Relaxed structures: AgSbS2

In AgSbS2, every S atom was replaced by O, Se or Te. Each began in the structure of AgSbS2, and the atoms and the lattice relaxed within its symmetry.

AgSbS2 (Pnma), relaxed in PBEsol:
{"group": "Pnma", "cell": {"a": 6.175, "b": 3.852, "c": 15.246}, "sites": [["Ag", "4c", 0.2288, 0.75, 0.3255], ["S", "4c", 0.1347, 0.75, 0.9192], ["S", "4c", 0.1748, 0.25, 0.6676], ["Sb", "4c", 0.2395, 0.75, 0.5566]]}

AgSbO2 (Pnma), relaxed in r2SCAN:
{"group": "Pnma", "cell": {"a": 6.687, "b": 3.301, "c": 12.237}, "sites": [["Ag", "4c", 0.0143, 0.25, 0.7478], ["O", "4c", 0.0718, 0.75, 0.9277], ["O", "4c", 0.2361, 0.75, 0.1407], ["Sb", "4c", 0.217, 0.25, 0.0242]]}

AgSbSe2 (Pnma), relaxed in PBEsol:
{"group": "Pnma", "cell": {"a": 6.433, "b": 4.055, "c": 15.851}, "sites": [["Ag", "4c", 0.2291, 0.75, 0.3279], ["Sb", "4c", 0.239, 0.75, 0.556], ["Se", "4c", 0.1403, 0.75, 0.9195], ["Se", "4c", 0.1735, 0.25, 0.6685]]}

AgSbSe2 (Pnma), relaxed in r2SCAN:
{"group": "Pnma", "cell": {"a": 6.569, "b": 4.083, "c": 16.269}, "sites": [["Ag", "4c", 0.2218, 0.75, 0.3272], ["Sb", "4c", 0.247, 0.25, 0.0612], ["Se", "4c", 0.143, 0.75, 0.9191], ["Se", "4c", 0.1806, 0.25, 0.669]]}

AgSbTe2 (Pnma), relaxed in PBEsol:
{"group": "Pnma", "cell": {"a": 6.923, "b": 4.367, "c": 16.398}, "sites": [["Ag", "4c", 0.2464, 0.25, 0.8223], ["Sb", "4c", 0.232, 0.75, 0.5474], ["Te", "4c", 0.1287, 0.75, 0.9126], ["Te", "4c", 0.1395, 0.25, 0.6622]]}

AgSbTe2 (Pnma), relaxed in r2SCAN:
{"group": "Pnma", "cell": {"a": 7.093, "b": 4.402, "c": 16.937}, "sites": [["Ag", "4c", 0.2287, 0.75, 0.3279], ["Sb", "4c", 0.248, 0.25, 0.0592], ["Te", "4c", 0.1431, 0.75, 0.9155], ["Te", "4c", 0.1626, 0.25, 0.6691]]}

AgSbSe2 (Pnma), held on the lattice of AgSbS2, relaxed in PBEsol:
{"group": "Pnma", "cell": {"a": 6.177, "b": 3.852, "c": 15.242}, "sites": [["Ag", "4c", 0.2461, 0.25, 0.8145], ["Sb", "4c", 0.2119, 0.75, 0.5377], ["Se", "4c", 0.1176, 0.75, 0.9134], ["Se", "4c", 0.15, 0.25, 0.6571]]}

AgSbSe2 (Pnma), held on the lattice of AgSbS2, relaxed in r2SCAN:
{"group": "Pnma", "cell": {"a": 6.288, "b": 3.887, "c": 15.649}, "sites": [["Ag", "4c", 0.2443, 0.25, 0.8144], ["Sb", "4c", 0.2217, 0.75, 0.5438], ["Se", "4c", 0.1203, 0.75, 0.9152], ["Se", "4c", 0.1499, 0.25, 0.6582]]}
